Relaxed structures: AgTiGe

Films of AgTiGe with (10-10) faces were cut to different thicknesses. Each has the bulk's composition, and bare surfaces. Indices refer to the conventional cell of the ordered crystal (P-62m). The in-plane lattice was held at the bulk's, and all atoms relaxed.

The (10-10) surface of AgTiGe (P-62m), 5.8 Å film, spin-polarized, relaxed in PBE:
9
Lattice="6.7385 0 0 0 3.9019 0 0 0 17.8096" pbc="T T F"
Ge 0.044 0 6.946
Ti 1.765 1.951 6.876
Ag 4.184 0 7.155
Ag 1.768 0 8.905
Ge 3.574 1.951 8.905
Ti 6.257 1.951 8.905
Ag 4.184 0 10.654
Ge 0.044 0 10.864
Ti 1.765 1.951 10.934

The (10-10) surface of AgTiGe (P-62m), 11.7 Å film, spin-polarized, relaxed in PBE:
18
Lattice="6.7385 0 0 0 3.9019 0 0 0 23.6458" pbc="T T F"
Ti 1.689 1.951 6.849
Ge 0.017 0 6.979
Ag 4.15 0 7.112
Ge 3.492 1.951 8.782
Ti 6.209 1.951 8.844
Ag 1.715 0 9.021
Ag 4.265 0 10.364
Ge 0.017 0 10.886
Ti 2.03 1.951 11.299
Ti 5.4 1.951 12.347
Ge 3.387 0 12.759
Ag 0.896 0 13.282
Ag 5.084 0 14.625
Ti 2.84 1.951 14.802
Ge 0.123 1.951 14.864
Ag 0.781 0 16.534
Ge 3.386 0 16.667
Ti 5.058 1.951 16.797

The (10-10) surface of AgTiGe (P-62m), 17.5 Å film, spin-polarized, relaxed in PBE:
27
Lattice="6.7385 0 0 0 3.9019 0 0 0 29.4821" pbc="T T F"
Ti 1.673 1.951 6.853
Ge 0.001 0 6.989
Ag 4.13 0 7.104
Ge 3.484 1.951 8.781
Ti 6.198 1.951 8.857
Ag 1.704 0 9.029
Ag 4.24 0 10.373
Ge 6.735 0 10.882
Ti 2.037 1.951 11.303
Ti 5.353 1.951 12.333
Ge 3.403 0 12.791
Ag 0.897 0 13.257
Ag 5.046 0 14.741
Ge 0.027 1.951 14.741
Ti 2.818 1.951 14.741
Ag 0.897 0 16.225
Ge 3.403 0 16.691
Ti 5.353 1.951 17.149
Ti 2.037 1.951 18.179
Ge 6.735 0 18.6
Ag 4.24 0 19.109
Ag 1.704 0 20.453
Ti 6.198 1.951 20.625
Ge 3.484 1.951 20.701
Ag 4.13 0 22.378
Ge 0.001 0 22.493
Ti 1.673 1.951 22.629
